Ca2AuO2Br (R-3m)

The starting structure is a calculated one, made by putting other elements into a structure from the Materials Project or the Crystallography Open Database and relaxing it with the learned potential PET-OMat.

Method
The geometry is from r2SCAN (500 eV cutoff) under symmetry constraints. Values from the hybrid HSE06, PBEsol and the machine-learned potential SevenNet-0 follow a separate relaxation.

Computing times, on virtual CPUs of a shared AMD EPYC server
Method | k-points | One run
r2SCAN | 8×8×8 | 46 s on 1 CPU
PBEsol | 8×8×8 | 28 s on 1 CPU
r2SCAN+D3(BJ) | 8×8×8 | 85 s on 1 CPU
DD-RSH-CAM | 5×5×5 | 62 s on 2 CPUs
HSE06 | 4×4×4 | 49 s on 1 CPU
SevenNet-0 | n/a | under 1 s on 1 CPU
One run is the wall time to compute the 6-atom cell from scratch, at fixed geometry with those k-points, plus any analysis of its bands, orbitals and charges, which differs between methods. One run of DD-RSH-CAM leaves out the run for its permittivity. Semilocal runs correct the energies, forces and stresses of HSE06 for a coarse k-mesh, and a single run's time leaves them out.

The formation energy's elemental references include the Br2 molecule. The HSE06 k-mesh is coarse, which can put its gap about 0.05 eV off.

Structure
The crystal is trigonal (R-3m). Its primitive cell in extended XYZ format, in Å:
6
Lattice="1.8985 -3.2883 0 3.797 0 0 -1.8985 1.0961 9.529" pbc="T T T"
O 0 0 2.013
O 3.797 -2.192 7.516
Ca 0 0 6.97
Ca 3.797 -2.192 2.559
Br 1.899 -1.096 4.765
Au 0 0 0

Ca has 3 Br at 3.11 and 3 O at 2.26 Å.

Properties
Band gap (eV): r2SCAN gives 3.25, HSE06 gives 4.07, PBEsol gives 2.77
Formation energy (eV/atom): r2SCAN gives −2.279, HSE06 gives −2.119, PBEsol gives −2.114, SevenNet-0 gives −2.084
Volume per atom (Å³): r2SCAN gives 19.83, HSE06 gives 20.00, PBEsol gives 19.36, SevenNet-0 gives 20.69
Mean static permittivity: r2SCAN gives 8.7, PBEsol gives 9.4
Bulk modulus (GPa): HSE06 gives 60, PBEsol gives 62, SevenNet-0 gives 58
Harmonic-mean electron mass (m_e): r2SCAN gives 0.565, HSE06 gives 0.526, PBEsol gives 0.525

In r2SCAN the gap is direct; the valence edge is mainly O p and Au d; the conduction edge is mainly Au p and Ca d.

Stability
At 0 K, r2SCAN finds no imaginary vibration at the zone centre.